Crystal record: Pb2Ge2Se2TeS (P4/mmm)

Pb2Ge2Se2TeS was modelled from PbSnSeTe (P4/mmm) by making a 1 + 1 superlattice of Te and S (001) planes (on the ordered crystal's own axes), then replacing Sn by Ge.

The geometry is from PBEsol (GPAW, 550 eV cutoff) under symmetry constraints. Values from the machine-learned potential PET-MAD-S 1.6 follow a separate relaxation.

Computing times, on virtual CPUs of a shared server
Method | k-points | One run
PBEsol (GPAW) | 9×9×3 | 3.1 min on 2 CPUs
rSCAN (VASP) | 9×9×3 | not given
PET-MAD-S 1.6 | n/a | under 1 s on 1 CPU
One run is the wall time to compute the 8-atom cell from scratch, at fixed geometry with those k-points, plus any analysis of its bands, orbitals and charges, which differs between methods.

A machine-learned potential finds that this structure, once disturbed, distorts and gains at least 82 meV per atom. The formation energy's elemental references include the S8 molecule.

The crystal is tetragonal (P4/mmm). Its primitive cell in extended XYZ format, in Å:
8
Lattice="4.1993 0 0 0 4.1993 0 0 0 11.7248" pbc="T T T"
Se 0 0 2.91
Se 0 0 8.815
Ge 2.1 2.1 2.772
Ge 2.1 2.1 8.953
S 2.1 2.1 0
Te 2.1 2.1 5.862
Pb 0 0 0
Pb 0 0 5.862

Ge has 1 S at 2.77, 4 Se at 2.97 and 1 Te at 3.09 Å.

Method | Formation energy (eV/atom) | Volume per atom (Å³)
PBEsol | −0.236 | 25.85
PET-MAD-S 1.6 | −0.266 | 27.19

It has no band gap in PBEsol.

At 0 K, PET-MAD-S 1.6 finds it unstable, with imaginary vibration at the zone centre (down to 151i cm⁻¹).